Relaxed structures: MgPbSnTe3

A uniaxial stress strained MgPbSnTe3 along [0001]. Positive strain is tensile. The atoms and the rest of the lattice relaxed, so that the only stress is the imposed one.

MgPbSnTe3 (P3m1), relaxed in HSE06 (VASP):
{"group": "P3m1", "cell": {"a": 4.438, "c": 10.896}, "sites": [["Mg", "1b", "1/3", "2/3", 0.6677], ["Pb", "1c", "2/3", "1/3", 0.3385], ["Sn", "1a", 0, 0, 0.9905], ["Te", "1a", 0, 0, 0.5249], ["Te", "1b", "1/3", "2/3", 0.1605], ["Te", "1c", "2/3", "1/3", 0.8179]]}

MgPbSnTe3 (P3m1), relaxed in LDA (GPAW):
{"group": "P3m1", "cell": {"a": 4.344, "c": 10.703}, "sites": [["Mg", "1b", "1/3", "2/3", 0.6681], ["Pb", "1c", "2/3", "1/3", 0.3387], ["Sn", "1a", 0, 0, 0.9914], ["Te", "1a", 0, 0, 0.5234], ["Te", "1b", "1/3", "2/3", 0.1604], ["Te", "1c", "2/3", "1/3", 0.818]]}

MgPbSnTe3 (P3m1), -3% uniaxial strain along [0001], relaxed in HSE06 (VASP):
{"group": "P3m1", "cell": {"a": 4.482, "c": 10.569}, "sites": [["Mg", "1b", "1/3", "2/3", 0.6683], ["Pb", "1c", "2/3", "1/3", 0.3386], ["Sn", "1a", 0, 0, 0.9909], ["Te", "1a", 0, 0, 0.5246], ["Te", "1b", "1/3", "2/3", 0.1601], ["Te", "1c", "2/3", "1/3", 0.8176]]}

MgPbSnTe3 (P3m1), -3% uniaxial strain along [0001], relaxed in PBEsol (VASP):
{"group": "P3m1", "cell": {"a": 4.449, "c": 10.487}, "sites": [["Mg", "1b", "1/3", "2/3", 0.6685], ["Pb", "1c", "2/3", "1/3", 0.3383], ["Sn", "1a", 0, 0, 0.9915], ["Te", "1a", 0, 0, 0.5235], ["Te", "1b", "1/3", "2/3", 0.1599], ["Te", "1c", "2/3", "1/3", 0.8182]]}

MgPbSnTe3 (P3m1), -3% uniaxial strain along [0001], relaxed in r2SCAN (VASP):
{"group": "P3m1", "cell": {"a": 4.492, "c": 10.628}, "sites": [["Mg", "1b", "1/3", "2/3", 0.6681], ["Pb", "1c", "2/3", "1/3", 0.3383], ["Sn", "1a", 0, 0, 0.9913], ["Te", "1a", 0, 0, 0.5242], ["Te", "1b", "1/3", "2/3", 0.1602], ["Te", "1c", "2/3", "1/3", 0.8179]]}

MgPbSnTe3 (P3m1), -3% uniaxial strain along [0001], relaxed in LDA (GPAW):
{"group": "P3m1", "cell": {"a": 4.394, "c": 10.382}, "sites": [["Mg", "1b", "1/3", "2/3", 0.6684], ["Pb", "1c", "2/3", "1/3", 0.3384], ["Sn", "1a", 0, 0, 0.9916], ["Te", "1a", 0, 0, 0.5235], ["Te", "1b", "1/3", "2/3", 0.1602], ["Te", "1c", "2/3", "1/3", 0.8179]]}

MgPbSnTe3 (P3m1), -1.5% uniaxial strain along [0001], relaxed in HSE06 (VASP):
{"group": "P3m1", "cell": {"a": 4.46, "c": 10.732}, "sites": [["Mg", "1b", "1/3", "2/3", 0.668], ["Pb", "1c", "2/3", "1/3", 0.3386], ["Sn", "1a", 0, 0, 0.9907], ["Te", "1a", 0, 0, 0.5247], ["Te", "1b", "1/3", "2/3", 0.1603], ["Te", "1c", "2/3", "1/3", 0.8177]]}

MgPbSnTe3 (P3m1), -1.5% uniaxial strain along [0001], relaxed in PBEsol (VASP):
{"group": "P3m1", "cell": {"a": 4.425, "c": 10.649}, "sites": [["Mg", "1b", "1/3", "2/3", 0.6684], ["Pb", "1c", "2/3", "1/3", 0.3383], ["Sn", "1a", 0, 0, 0.9915], ["Te", "1a", 0, 0, 0.5234], ["Te", "1b", "1/3", "2/3", 0.16], ["Te", "1c", "2/3", "1/3", 0.8183]]}

MgPbSnTe3 (P3m1), -1.5% uniaxial strain along [0001], relaxed in r2SCAN (VASP):
{"group": "P3m1", "cell": {"a": 4.469, "c": 10.792}, "sites": [["Mg", "1b", "1/3", "2/3", 0.6678], ["Pb", "1c", "2/3", "1/3", 0.3383], ["Sn", "1a", 0, 0, 0.9911], ["Te", "1a", 0, 0, 0.5244], ["Te", "1b", "1/3", "2/3", 0.1604], ["Te", "1c", "2/3", "1/3", 0.8181]]}

MgPbSnTe3 (P3m1), -1.5% uniaxial strain along [0001], relaxed in LDA (GPAW):
{"group": "P3m1", "cell": {"a": 4.369, "c": 10.543}, "sites": [["Mg", "1b", "1/3", "2/3", 0.6683], ["Pb", "1c", "2/3", "1/3", 0.3386], ["Sn", "1a", 0, 0, 0.9915], ["Te", "1a", 0, 0, 0.5235], ["Te", "1b", "1/3", "2/3", 0.1603], ["Te", "1c", "2/3", "1/3", 0.8179]]}

MgPbSnTe3 (P3m1), +1.5% uniaxial strain along [0001], relaxed in HSE06 (VASP):
{"group": "P3m1", "cell": {"a": 4.417, "c": 11.059}, "sites": [["Mg", "1b", "1/3", "2/3", 0.6672], ["Pb", "1c", "2/3", "1/3", 0.3384], ["Sn", "1a", 0, 0, 0.9903], ["Te", "1a", 0, 0, 0.5251], ["Te", "1b", "1/3", "2/3", 0.1608], ["Te", "1c", "2/3", "1/3", 0.8181]]}

MgPbSnTe3 (P3m1), +1.5% uniaxial strain along [0001], relaxed in PBEsol (VASP):
{"group": "P3m1", "cell": {"a": 4.373, "c": 10.974}, "sites": [["Mg", "1b", "1/3", "2/3", 0.6682], ["Pb", "1c", "2/3", "1/3", 0.3389], ["Sn", "1a", 0, 0, 0.9911], ["Te", "1a", 0, 0, 0.5237], ["Te", "1b", "1/3", "2/3", 0.1602], ["Te", "1c", "2/3", "1/3", 0.818]]}

MgPbSnTe3 (P3m1), +1.5% uniaxial strain along [0001], relaxed in r2SCAN (VASP):
{"group": "P3m1", "cell": {"a": 4.427, "c": 11.121}, "sites": [["Mg", "1b", "1/3", "2/3", 0.667], ["Pb", "1c", "2/3", "1/3", 0.3381], ["Sn", "1a", 0, 0, 0.9907], ["Te", "1a", 0, 0, 0.5249], ["Te", "1b", "1/3", "2/3", 0.1609], ["Te", "1c", "2/3", "1/3", 0.8184]]}

MgPbSnTe3 (P3m1), +1.5% uniaxial strain along [0001], relaxed in LDA (GPAW):
{"group": "P3m1", "cell": {"a": 4.322, "c": 10.864}, "sites": [["Mg", "1b", "1/3", "2/3", 0.6681], ["Pb", "1c", "2/3", "1/3", 0.3388], ["Sn", "1a", 0, 0, 0.9913], ["Te", "1a", 0, 0, 0.5233], ["Te", "1b", "1/3", "2/3", 0.1605], ["Te", "1c", "2/3", "1/3", 0.818]]}

MgPbSnTe3 (P3m1), +3% uniaxial strain along [0001], relaxed in HSE06 (VASP):
{"group": "P3m1", "cell": {"a": 4.397, "c": 11.223}, "sites": [["Mg", "1b", "1/3", "2/3", 0.6662], ["Pb", "1c", "2/3", "1/3", 0.3379], ["Sn", "1a", 0, 0, 0.9897], ["Te", "1a", 0, 0, 0.5258], ["Te", "1b", "1/3", "2/3", 0.1615], ["Te", "1c", "2/3", "1/3", 0.8189]]}

MgPbSnTe3 (P3m1), +3% uniaxial strain along [0001], relaxed in PBEsol (VASP):
{"group": "P3m1", "cell": {"a": 4.352, "c": 11.136}, "sites": [["Mg", "1b", "1/3", "2/3", 0.668], ["Pb", "1c", "2/3", "1/3", 0.3389], ["Sn", "1a", 0, 0, 0.991], ["Te", "1a", 0, 0, 0.5236], ["Te", "1b", "1/3", "2/3", 0.1603], ["Te", "1c", "2/3", "1/3", 0.8181]]}

MgPbSnTe3 (P3m1), +3% uniaxial strain along [0001], relaxed in r2SCAN (VASP):
{"group": "P3m1", "cell": {"a": 4.407, "c": 11.285}, "sites": [["Mg", "1b", "1/3", "2/3", 0.665], ["Pb", "1c", "2/3", "1/3", 0.337], ["Sn", "1a", 0, 0, 0.9896], ["Te", "1a", 0, 0, 0.5264], ["Te", "1b", "1/3", "2/3", 0.1621], ["Te", "1c", "2/3", "1/3", 0.82]]}

MgPbSnTe3 (P3m1), +3% uniaxial strain along [0001], relaxed in LDA (GPAW):
{"group": "P3m1", "cell": {"a": 4.301, "c": 11.024}, "sites": [["Mg", "1b", "1/3", "2/3", 0.6679], ["Pb", "1c", "2/3", "1/3", 0.3388], ["Sn", "1a", 0, 0, 0.9912], ["Te", "1a", 0, 0, 0.5233], ["Te", "1b", "1/3", "2/3", 0.1606], ["Te", "1c", "2/3", "1/3", 0.8181]]}

MgPbSnTe3 (P3m1), +3% uniaxial strain along [0001], other dimensions held, relaxed in HSE06 (VASP):
{"group": "P3m1", "cell": {"a": 4.438, "c": 11.223}, "sites": [["Mg", "1b", "1/3", "2/3", 0.6633], ["Pb", "1c", "2/3", "1/3", 0.336], ["Sn", "1a", 0, 0, 0.9886], ["Te", "1a", 0, 0, 0.5276], ["Te", "1b", "1/3", "2/3", 0.1632], ["Te", "1c", "2/3", "1/3", 0.8214]]}

MgPbSnTe3 (P3m1), +3% uniaxial strain along [0001], other dimensions held, relaxed in PBEsol (VASP):
{"group": "P3m1", "cell": {"a": 4.399, "c": 11.136}, "sites": [["Mg", "1b", "1/3", "2/3", 0.6677], ["Pb", "1c", "2/3", "1/3", 0.3385], ["Sn", "1a", 0, 0, 0.9911], ["Te", "1a", 0, 0, 0.5235], ["Te", "1b", "1/3", "2/3", 0.1606], ["Te", "1c", "2/3", "1/3", 0.8185]]}

MgPbSnTe3 (P3m1), +3% uniaxial strain along [0001], other dimensions held, relaxed in r2SCAN (VASP):
{"group": "P3m1", "cell": {"a": 4.447, "c": 11.285}, "sites": [["Mg", "1b", "1/3", "2/3", 0.6616], ["Pb", "1c", "2/3", "1/3", 0.3346], ["Sn", "1a", 0, 0, 0.9882], ["Te", "1a", 0, 0, 0.5287], ["Te", "1b", "1/3", "2/3", 0.164], ["Te", "1c", "2/3", "1/3", 0.8228]]}

MgPbSnTe3 (P3m1), +3% uniaxial strain along [0001], other dimensions held, relaxed in LDA (GPAW):
{"group": "P3m1", "cell": {"a": 4.344, "c": 11.024}, "sites": [["Mg", "1b", "1/3", "2/3", 0.6676], ["Pb", "1c", "2/3", "1/3", 0.3385], ["Sn", "1a", 0, 0, 0.9914], ["Te", "1a", 0, 0, 0.5231], ["Te", "1b", "1/3", "2/3", 0.1608], ["Te", "1c", "2/3", "1/3", 0.8185]]}
